Relaxed structures from a DFT study of Hf on Ti's site in PbTiO3 (P4mm)

They can include metastable forms and reference structures, such as a clean host or a free molecule. Learned potentials proposed many of the starting structures, and made any amorphous part.

A periodic cell (HfO36Pb12Ti11), relaxed in r2SCAN:
60
Lattice="7.6846 -3.8423 4.4826 3.8423 7.6846 -4.4826 -3.8423 7.6846 4.4826" pbc="T T T"
O 3.824 5.741 -2.808
Ti 5.762 5.733 -2.373
O 1.91 5.79 -0.586
O 5.76 5.751 -0.608
O 1.904 9.607 -0.607
O 1.917 1.926 -0.504
Pb 7.687 3.839 0.07
Pb 11.467 3.786 0.062
Pb -0.059 3.901 0.068
Pb 3.882 3.896 0.066
Pb -0.034 7.705 0.11
Pb 3.839 7.718 0.089
Pb 7.656 7.7 0.092
Pb -0.023 11.502 0.103
Pb 3.851 11.504 0.1
O 1.91 -0.075 1.628
O -0.081 1.917 1.631
O 3.915 1.918 1.632
O 1.912 3.918 1.633
O 5.774 -0.011 1.682
O 7.694 1.906 1.662
O 5.775 3.85 1.665
O 9.581 3.83 1.664
O -0.013 5.783 1.687
O 3.846 5.775 1.673
O 7.667 5.767 1.652
O 1.91 7.7 1.677
O 5.762 7.677 1.676
O -0.019 9.601 1.726
O 3.826 9.604 1.686
O 1.907 11.508 1.676
Hf 1.915 1.921 2.081
Ti 5.793 1.927 2.111
Ti 9.604 1.921 2.14
Ti 1.921 5.796 2.121
Ti 5.757 5.764 2.125
Ti 9.566 5.764 2.111
Ti 1.913 9.604 2.148
Ti 5.761 9.601 2.089
O 5.737 -1.925 3.9
O 5.792 1.939 3.88
O -1.933 5.728 3.906
O 1.928 5.784 3.887
O 5.772 5.763 3.887
O 1.942 9.602 3.905
O 5.775 9.593 3.858
O 1.904 1.92 4.013
Pb 3.839 3.847 4.607
Pb 0.051 7.633 4.553
Pb 3.865 7.664 4.588
O 5.742 0.012 6.152
O 3.848 1.926 6.161
O 1.92 3.85 6.173
O 5.749 3.853 6.206
O 0.004 5.746 6.157
O 3.849 5.755 6.197
O 5.75 7.669 6.198
Ti 5.756 1.915 6.633
Ti 1.918 5.764 6.626
Ti 5.756 5.761 6.691

A periodic cell (HfO36Pb12Ti11, charge +2), relaxed in r2SCAN:
60
Lattice="7.6846 -3.8423 4.4826 3.8423 7.6846 -4.4826 -3.8423 7.6846 4.4826" pbc="T T T"
O 3.818 5.727 -2.814
Ti 5.748 5.754 -2.407
O 5.723 5.743 -0.629
O 1.985 5.847 -0.563
O 1.858 9.599 -0.559
O 2 1.934 -0.461
Pb 3.929 4.053 -0.019
Pb 7.633 3.858 0.094
Pb 7.672 7.616 0.08
Pb -0.026 7.739 0.131
Pb 3.769 7.707 0.118
Pb -0.021 11.467 0.112
Pb 3.783 11.496 0.112
O 1.903 -0.102 1.566
Hf 1.768 1.917 1.56
O 1.892 3.948 1.573
O 3.838 5.819 1.644
O 5.718 0.005 1.707
O -0.154 1.907 1.721
O 7.688 1.896 1.742
O 5.716 3.838 1.698
O 9.558 3.825 1.671
O 7.625 5.729 1.709
O -0.033 5.796 1.684
O 1.914 7.711 1.682
O 5.772 7.713 1.67
O -0.026 9.612 1.744
O 3.846 9.601 1.737
O 1.92 11.496 1.669
O 3.813 1.924 2.05
Ti 1.893 5.77 2.102
Ti 5.852 1.939 2.173
Ti 9.614 1.927 2.154
Ti 5.734 5.79 2.162
Ti 9.512 5.758 2.162
Ti 1.907 9.606 2.199
Ti 5.752 9.59 2.207
O 2.927 1.94 3.262
O 5.697 -1.975 3.9
O 5.84 1.934 3.936
O -1.893 5.676 3.916
O 1.891 5.781 3.882
O 5.739 5.805 3.925
O 1.867 9.605 3.965
O 5.766 9.606 3.975
Pb 7.504 0.169 4.516
Pb 0.109 7.475 4.462
Pb 7.489 11.373 4.492
Pb 3.876 3.907 4.608
Pb 3.842 7.656 4.629
O 0.001 5.695 6.103
O 5.721 0.003 6.157
O 3.819 1.936 6.192
O 1.935 3.804 6.161
O 5.746 7.67 6.242
O 5.745 3.875 6.255
O 3.842 5.791 6.268
Ti 5.717 1.916 6.639
Ti 1.913 5.735 6.631
Ti 5.764 5.772 6.694

A periodic cell (HfO69Pb23Ti22), relaxed in r2SCAN:
115
Lattice="-11.5269 3.8423 0 0 -11.5269 4.4826 -3.8423 7.6846 8.9651" pbc="T T T"
Pb -0.048 -0.048 0.072
O -9.604 3.772 1.633
O -3.845 -1.931 1.673
O -9.604 -0.014 1.667
O -5.757 -0.005 1.676
O -1.936 -0.012 1.672
O -11.536 1.905 1.675
O -7.675 1.906 1.675
O -3.853 1.913 1.669
Ti -9.604 -1.922 2.141
Ti -5.759 -1.92 2.127
Ti -1.925 -1.924 2.135
Ti -9.605 1.895 2.123
Ti -5.762 1.919 2.14
Ti -1.948 1.919 2.128
O -5.738 -5.76 3.897
O -1.92 -5.761 3.891
O -9.602 -1.896 3.895
O -5.76 -1.92 3.887
O -1.926 -1.925 3.893
O -9.603 1.919 3.885
O -5.756 1.916 3.898
O -1.925 1.916 3.889
O -9.603 -5.759 3.969
O -9.613 5.761 4.014
Pb -7.633 -7.727 4.559
Pb -3.841 -7.678 4.583
Pb -11.574 -3.785 4.559
Pb -7.631 -3.782 4.56
Pb -3.831 -3.829 4.585
Pb -11.528 0.024 4.584
Pb -7.676 0.022 4.586
Pb -3.835 0.006 4.589
Pb -3.838 3.845 4.59
Pb -11.518 3.86 4.596
Pb -7.692 3.851 4.6
O -11.599 -5.763 6.116
O -7.61 -5.756 6.124
O -9.604 -3.764 6.123
O -5.747 -7.688 6.165
O -1.933 -7.672 6.167
O -3.828 -5.749 6.157
O -5.747 -3.823 6.165
O -1.924 -3.83 6.168
O -11.533 -1.899 6.163
O -7.672 -1.898 6.168
O -3.837 -1.906 6.169
O -9.604 0.019 6.157
O -5.755 0.008 6.168
O -11.525 1.925 6.175
O -7.684 1.924 6.179
O -3.843 1.925 6.171
O -13.448 3.848 6.172
O -9.603 3.835 6.181
O -5.757 3.845 6.171
O -11.539 5.767 6.183
O -7.674 5.766 6.177
O -13.45 7.682 6.173
Hf -9.606 -5.76 6.573
Ti -5.731 -5.753 6.618
Ti -1.916 -5.748 6.628
Ti -9.603 -1.886 6.617
Ti -5.753 -1.907 6.631
Ti -1.919 -1.912 6.624
Ti -9.606 1.925 6.634
Ti -5.761 1.923 6.625
Ti -13.455 5.763 6.633
Ti -9.607 5.765 6.592
Ti -5.757 5.763 6.619
O -5.751 -5.755 8.379
O -13.453 -1.901 8.387
O -9.607 -1.909 8.378
O -5.749 -1.912 8.389
O -13.446 1.927 8.382
O -9.615 1.916 8.393
O -5.761 1.919 8.384
O -13.456 5.751 8.393
O -9.608 5.759 8.359
O -5.755 5.761 8.379
O -13.446 9.579 8.375
Pb -11.523 -3.852 9.083
Pb -7.688 -3.845 9.081
Pb -3.837 -3.83 9.087
Pb -11.536 0.007 9.087
Pb -7.685 -0.001 9.072
Pb -3.836 -0.008 9.087
Pb -11.532 3.834 9.082
Pb -7.69 3.842 9.062
Pb -3.846 3.829 9.066
Pb -11.523 7.669 9.059
Pb -7.698 7.679 9.054
O -7.687 -1.919 10.645
O -7.685 1.921 10.642
O -9.607 3.84 10.648
O -5.771 3.838 10.645
O -11.525 5.759 10.649
O -3.838 -5.757 10.652
O -9.607 -3.831 10.659
O -5.761 -3.841 10.655
O -11.526 -1.913 10.655
O -3.833 -1.918 10.686
O -13.448 0.013 10.684
O -9.607 0.005 10.655
O -5.763 0 10.654
O -11.536 1.923 10.686
O -3.844 1.917 10.655
O -13.447 3.833 10.682
Ti -13.446 -1.924 11.103
Ti -9.604 -1.915 11.1
Ti -5.767 -1.92 11.105
Ti -9.602 1.924 11.107
Ti -5.768 1.925 11.096
Ti -13.447 1.924 11.163
O -9.61 -1.914 12.86
O -5.788 -1.92 12.859

A periodic cell (HfO36Pb12Ti11), relaxed in HSE06:
60
Lattice="7.6846 -3.8423 4.4826 3.8423 7.6846 -4.4826 -3.8423 7.6846 4.4826" pbc="T T T"
Pb 3.78 7.628 -4.391
O 3.821 5.74 -2.813
Ti 5.761 5.732 -2.369
O 1.909 5.79 -0.622
O 5.76 5.751 -0.643
O 1.902 9.605 -0.637
O 1.916 1.923 -0.541
Pb 7.685 3.842 0.103
Pb -0.063 3.901 0.099
Pb 3.884 3.899 0.09
Pb -0.031 7.703 0.141
Pb 3.849 7.715 0.125
Pb 7.657 7.706 0.13
Pb -0.025 11.506 0.134
Pb 3.857 11.501 0.132
O 1.912 -0.081 1.624
O -0.089 1.919 1.628
O 3.918 1.917 1.626
O 1.914 3.926 1.626
O 5.773 -0.012 1.674
O 7.691 1.908 1.656
O 9.58 3.831 1.659
O 5.774 3.851 1.658
O -0.015 5.782 1.682
O 3.848 5.776 1.665
O 7.668 5.767 1.654
O 1.913 7.7 1.669
O 5.764 7.677 1.679
O -0.02 9.601 1.718
O 3.826 9.603 1.682
O 1.908 11.508 1.67
Hf 1.915 1.923 2.098
Ti 5.791 1.927 2.116
Ti 9.6 1.923 2.144
Ti 1.922 5.796 2.123
Ti 5.758 5.764 2.134
Ti 9.566 5.766 2.122
Ti 1.913 9.604 2.149
Ti 5.761 9.602 2.095
O 5.785 1.935 3.844
O 1.929 5.776 3.849
O 5.769 9.595 3.825
O 5.739 -1.921 3.867
O -1.93 5.73 3.877
O 5.77 5.76 3.855
O 1.942 9.601 3.867
O 1.913 1.923 4.022
Pb 3.836 3.841 4.645
Pb 0.052 7.629 4.581
Pb 3.863 7.664 4.619
O 0.005 5.744 6.149
O 5.743 0.014 6.15
O 3.85 1.928 6.169
O 1.921 3.851 6.174
O 5.751 3.853 6.202
O 3.848 5.755 6.196
O 5.748 7.669 6.194
Ti 5.758 1.918 6.643
Ti 1.917 5.764 6.632
Ti 5.755 5.762 6.692

A periodic cell (HfO36Pb12Ti11, charge +2), relaxed in HSE06:
60
Lattice="7.6846 -3.8423 4.4826 3.8423 7.6846 -4.4826 -3.8423 7.6846 4.4826" pbc="T T T"
O 3.813 5.72 -2.815
Ti 5.744 5.749 -2.4
O 5.721 5.738 -0.66
O 1.979 5.84 -0.59
O 1.847 9.597 -0.592
O 1.993 1.932 -0.481
Pb 3.933 4.065 0.013
Pb 7.636 3.855 0.122
Pb 7.673 7.633 0.117
Pb -0.027 11.464 0.143
Pb -0.03 7.744 0.163
Pb 3.768 7.707 0.156
Pb 3.783 11.502 0.154
O 1.9 -0.121 1.553
Hf 1.763 1.916 1.558
O 1.889 3.964 1.558
O 3.84 5.821 1.636
O 5.728 0.005 1.703
O -0.173 1.906 1.714
O 7.692 1.894 1.736
O 5.725 3.836 1.693
O 9.554 3.816 1.667
O 7.623 5.733 1.698
O -0.04 5.801 1.681
O 1.912 7.711 1.673
O 5.769 7.718 1.673
O -0.032 9.611 1.746
O 3.848 9.604 1.732
O 1.918 11.496 1.663
O 3.835 1.926 2.038
Ti 1.889 5.773 2.104
Ti 5.868 1.94 2.181
Ti 9.614 1.922 2.169
Ti 5.737 5.791 2.163
Ti 9.505 5.754 2.166
Ti 1.907 9.605 2.194
Ti 5.751 9.594 2.216
O 2.98 1.944 3.226
O 1.888 5.781 3.847
O 5.693 -1.971 3.869
O 5.857 1.935 3.907
O -1.903 5.685 3.888
O 5.733 5.802 3.884
O 1.876 9.604 3.918
O 5.764 9.602 3.947
Pb 7.494 0.181 4.549
Pb 0.115 7.462 4.496
Pb 7.478 11.356 4.523
Pb 3.878 3.903 4.648
Pb 3.846 7.653 4.659
O 0.004 5.697 6.1
O 5.713 0.007 6.158
O 3.817 1.938 6.197
O 1.932 3.807 6.165
O 5.744 7.661 6.244
O 5.742 3.881 6.258
O 3.847 5.786 6.267
Ti 1.918 5.737 6.641
Ti 5.713 1.92 6.651
Ti 5.764 5.77 6.706

A periodic cell (HfO36Pb12Ti11, charge +2), relaxed in DD-RSH-CAM:
60
Lattice="7.6846 -3.8423 4.4826 3.8423 7.6846 -4.4826 -3.8423 7.6846 4.4826" pbc="T T T"
O 3.806 5.718 -2.814
Ti 5.737 5.754 -2.407
O 5.709 5.733 -0.676
O 1.984 5.836 -0.602
O 1.849 9.599 -0.605
O 1.977 1.928 -0.479
Pb 3.932 4.074 0.027
Pb 7.64 3.858 0.137
Pb 7.678 7.637 0.136
Pb -0.032 7.744 0.171
Pb 3.761 7.701 0.182
Pb -0.028 11.458 0.156
Pb 3.78 11.506 0.183
O 1.89 -0.116 1.568
Hf 1.765 1.917 1.554
O 1.882 3.962 1.569
O 3.844 5.816 1.634
O 5.737 -0.002 1.705
O -0.169 1.912 1.709
O 7.69 1.892 1.736
O 5.736 3.839 1.693
O 9.556 3.817 1.671
O 7.629 5.74 1.697
O -0.046 5.804 1.681
O 1.913 7.71 1.668
O 5.768 7.719 1.684
O 3.849 9.603 1.734
O 1.917 11.496 1.66
O -0.036 9.607 1.753
O 3.843 1.926 1.982
Ti 1.885 5.769 2.093
Ti 5.866 1.938 2.17
Ti 9.607 1.921 2.168
Ti 5.745 5.791 2.162
Ti 9.514 5.758 2.164
Ti 1.908 9.605 2.197
Ti 5.751 9.593 2.221
O 3.015 1.946 3.169
O 1.875 5.784 3.825
O 5.686 -1.966 3.864
O 5.855 1.929 3.887
O -1.901 5.689 3.879
O 5.736 5.797 3.87
O 1.889 9.603 3.903
O 5.771 9.606 3.94
Pb 0.121 7.451 4.514
Pb 7.471 11.347 4.538
Pb 7.487 0.194 4.557
Pb 3.88 3.904 4.665
Pb 3.848 7.648 4.675
O 0.004 5.7 6.1
O 5.715 0.016 6.157
O 3.813 1.942 6.193
O 1.929 3.807 6.179
O 5.742 7.655 6.249
O 5.741 3.883 6.258
O 3.846 5.78 6.268
Ti 1.918 5.735 6.65
Ti 5.711 1.923 6.654
Ti 5.757 5.769 6.716

A periodic cell (HfO36Pb12Ti11), relaxed in DD-RSH-CAM:
60
Lattice="7.6846 -3.8423 4.4826 3.8423 7.6846 -4.4826 -3.8423 7.6846 4.4826" pbc="T T T"
Pb 3.779 7.627 -4.374
O 3.819 5.739 -2.814
Ti 5.76 5.731 -2.371
O 5.758 5.748 -0.658
O 1.901 9.605 -0.652
O 1.916 1.923 -0.553
O 1.909 5.789 -0.636
Pb 7.685 3.842 0.117
Pb -0.065 3.903 0.115
Pb 3.885 3.9 0.107
Pb 3.848 7.715 0.141
Pb 7.657 7.706 0.145
Pb -0.025 11.505 0.149
Pb 3.857 11.501 0.148
Pb -0.032 7.703 0.155
O 1.912 -0.086 1.627
O -0.092 1.919 1.63
O 3.923 1.917 1.628
O 1.914 3.93 1.629
O 5.775 -0.014 1.674
O 7.691 1.907 1.655
O 9.58 3.83 1.659
O 5.776 3.851 1.659
O -0.017 5.784 1.682
O 3.849 5.778 1.666
O 7.669 5.768 1.653
O 1.913 7.7 1.669
O 5.766 7.678 1.676
O -0.021 9.601 1.718
O 3.826 9.603 1.68
O 1.909 11.508 1.669
Hf 1.915 1.923 2.102
Ti 5.792 1.926 2.114
Ti 9.599 1.921 2.142
Ti 1.922 5.797 2.121
Ti 5.759 5.765 2.131
Ti 9.565 5.766 2.12
Ti 1.913 9.604 2.147
Ti 5.762 9.602 2.09
O 5.788 1.933 3.829
O 1.927 5.779 3.834
O 5.771 5.761 3.839
O 5.77 9.596 3.807
O 5.739 -1.923 3.853
O -1.931 5.731 3.863
O 1.942 9.601 3.852
O 1.912 1.922 4.017
Pb 0.054 7.628 4.598
Pb 3.863 7.663 4.633
Pb 3.837 3.842 4.66
O 5.742 0.016 6.151
O 3.85 1.929 6.167
O 1.923 3.852 6.171
O 5.751 3.854 6.202
O 0.005 5.743 6.15
O 3.849 5.754 6.196
O 5.748 7.668 6.194
Ti 5.757 1.919 6.642
Ti 1.918 5.763 6.631
Ti 5.756 5.761 6.693
